Relaxed structures: SnPtSe2S2

Biaxial strain was applied to a sheet of SnPtSe2S2 in its plane. Positive strain is tensile. Only the atoms relaxed in the strained cells.

A sheet of SnPtSe2S2, +1.5% biaxial strain in its plane, relaxed in PBEsol (VASP):
6
Lattice="-6.4187 0 0 0 -3.7225 0 0 0 15.9078" pbc="T T F"
Se -4.42 0 6.425
S -0.925 -1.861 6.739
Sn -3.209 -1.861 7.954
Pt 0 0 7.954
S -5.494 -1.861 9.169
Se -1.999 0 9.483

A sheet of SnPtSe2S2, +3% biaxial strain in its plane, relaxed in PBEsol (VASP):
6
Lattice="-6.5136 0 0 0 -3.7775 0 0 0 15.9078" pbc="T T F"
Se -4.49 0 6.45
S -0.932 -1.889 6.759
Sn -3.257 -1.889 7.954
Pt 0 0 7.954
S -5.581 -1.889 9.148
Se -2.023 0 9.458

A sheet of SnPtSe2S2, +4.5% biaxial strain in its plane, relaxed in PBEsol (VASP):
6
Lattice="-6.6084 0 0 0 -3.8325 0 0 0 15.9078" pbc="T T F"
Se -4.561 0 6.476
S -0.939 -1.916 6.779
Sn -3.304 -1.916 7.954
Pt 0 0 7.954
S -5.669 -1.916 9.129
Se -2.048 0 9.432
